Computed properties of TiCuNiAl (P4mm)

This crystal was built from TiRuNiAl (P4mm; itself made from NiAl by substitution) by replacing Ru by Cu.

How was it computed?
The geometry is from PBE (VASP, 500 eV cutoff) under symmetry constraints. Single-point runs followed with LDA (GPAW). Values from the machine-learned potential PET-OMat-S follow a separate relaxation.

Computing times, on virtual CPUs of a shared server
Method | k-points | One run
PBE (VASP) | 12×12×7 | not given
LDA (GPAW) | 12×12×7 | 8 min on 2 CPUs
PET-OMat-S | n/a | under 1 s on 1 CPU
One run is the wall time to compute the 4-atom cell from scratch, at fixed geometry with those k-points, plus any analysis of its bands, orbitals and charges, which differs between methods.

The density of states is a broadened average over interpolated bands, and can be 20% or more from the value at the Fermi level itself. Bulk TiCuNiAl (TiCuNiAl) was computed with parallel spins. At its relaxed geometry under PBE, the lower of two antiparallel starts ends within 15 meV per magnetic atom, so the true order is left open.

Where are the atoms?
The crystal is tetragonal (P4mm). Its primitive cell in POSCAR format:
TiCuNiAl
1.0
2.8893 0 0
0 2.8893 0
0 0 6.4232
Al Ti Ni Cu
1 1 1 1
Direct
0.5 0.5 0.7406
0.5 0.5 0.2626
0 0 0.5155
0 0 0.9812

What does the calculation predict?
Property | Method and value
Formation energy (eV/atom) | PBE gives −0.359, PET-OMat-S gives −0.364
Spin moment per atom (μB) | PBE gives 0.13, LDA gives 0.00
Volume per atom (Å³) | PBE gives 13.41, PET-OMat-S gives 13.29
Bulk modulus (GPa) | PET-OMat-S gives 134
Density of states within 0.4 eV of E_F (states/eV per atom) | PBE gives 0.80, LDA gives 0.87

It has no band gap in PBE, and the states at the Fermi level are mainly Ti d and Ni d.

What is known of its stability?
At 0 K, PET-OMat-S finds no imaginary vibration in a supercell of 16 atoms.